Relaxed structures: V2MoFe

One point defect at a time was put into V2MoFe: V-on-Fe antisite; Mo vacancy; C interstitial. The perfect cell has 32 atoms. Its lattice was held, and the atoms relaxed.

A neutral V-on-Fe antisite in V2MoFe (P4/mmm), 32-atom cell, relaxed in r2SCAN:
{"group": "I4/mmm", "cell": {"a": 8.353, "c": 11.861}, "sites": [["Fe", "2b", 0, 0, 0.5], ["Fe", "4c", 0, 0.5, 0], ["Fe", "4d", 0, 0.5, 0.25], ["Fe", "4e", 0, 0, 0.253], ["Mo", "8f", 0.25, 0.25, 0.25], ["Mo", "8h", 0.2483, 0.2483, 0.5], ["V", "2a", 0, 0, 0], ["V", "16n", 0, 0.249, 0.3749], ["V", "16n", 0, 0.2516, 0.1257]]}

A neutral V-on-Fe antisite in V2MoFe (P4/mmm), 32-atom cell, relaxed in PBEsol:
{"group": "I4/mmm", "cell": {"a": 8.301, "c": 11.789}, "sites": [["Fe", "2a", 0, 0, 0], ["Fe", "4c", 0, 0.5, 0], ["Fe", "4d", 0, 0.5, 0.25], ["Fe", "4e", 0, 0, 0.2473], ["Mo", "8f", 0.25, 0.25, 0.25], ["Mo", "8h", 0.2483, 0.2483, 0], ["V", "2b", 0, 0, 0.5], ["V", "16n", 0, 0.249, 0.1251], ["V", "16n", 0, 0.2515, 0.3744]]}

A neutral Mo vacancy in V2MoFe (P4/mmm), 32-atom cell, relaxed in r2SCAN:
{"group": "I4/mmm", "cell": {"a": 8.353, "c": 11.861}, "sites": [["Fe", "8f", 0.25, 0.25, 0.25], ["Fe", "8h", 0.248, 0.248, 0], ["Mo", "2b", 0, 0, 0.5], ["Mo", "4c", 0, 0.5, 0], ["Mo", "4d", 0, 0.5, 0.25], ["Mo", "4e", 0, 0, 0.2476], ["V", "16n", 0, 0.2445, 0.1203], ["V", "16n", 0, 0.2507, 0.3737]]}

A neutral Mo vacancy in V2MoFe (P4/mmm), 32-atom cell, relaxed in PBEsol:
{"group": "I4/mmm", "cell": {"a": 8.301, "c": 11.789}, "sites": [["Fe", "8f", 0.25, 0.25, 0.25], ["Fe", "8h", 0.2482, 0.2482, 0], ["Mo", "2b", 0, 0, 0.5], ["Mo", "4c", 0, 0.5, 0], ["Mo", "4d", 0, 0.5, 0.25], ["Mo", "4e", 0, 0, 0.2476], ["V", "16n", 0, 0.2448, 0.1204], ["V", "16n", 0, 0.2505, 0.3738]]}

A neutral C interstitial in V2MoFe (P4/mmm), 32-atom cell, relaxed in r2SCAN:
{"group": "I4/mmm", "cell": {"a": 8.353, "c": 11.861}, "sites": [["C", "2a", 0, 0, 0], ["Fe", "4e", 0, 0, 0.1546], ["Fe", "4e", 0, 0, 0.3815], ["Fe", "8g", 0, 0.5, 0.1249], ["Mo", "16m", 0.2498, 0.2498, 0.1255], ["V", "8i", 0, 0.2459, 0], ["V", "8j", 0, 0.2514, 0.5], ["V", "16n", 0, 0.2518, 0.2526]]}

A neutral C interstitial in V2MoFe (P4/mmm), 32-atom cell, relaxed in PBEsol:
{"group": "I4/mmm", "cell": {"a": 8.301, "c": 11.789}, "sites": [["C", "2b", 0, 0, 0.5], ["Fe", "4e", 0, 0, 0.1189], ["Fe", "4e", 0, 0, 0.345], ["Fe", "8g", 0, 0.5, 0.1248], ["Mo", "16m", 0.2498, 0.2498, 0.3744], ["V", "8i", 0, 0.2514, 0], ["V", "8j", 0, 0.2461, 0.5], ["V", "16n", 0, 0.2522, 0.2473]]}
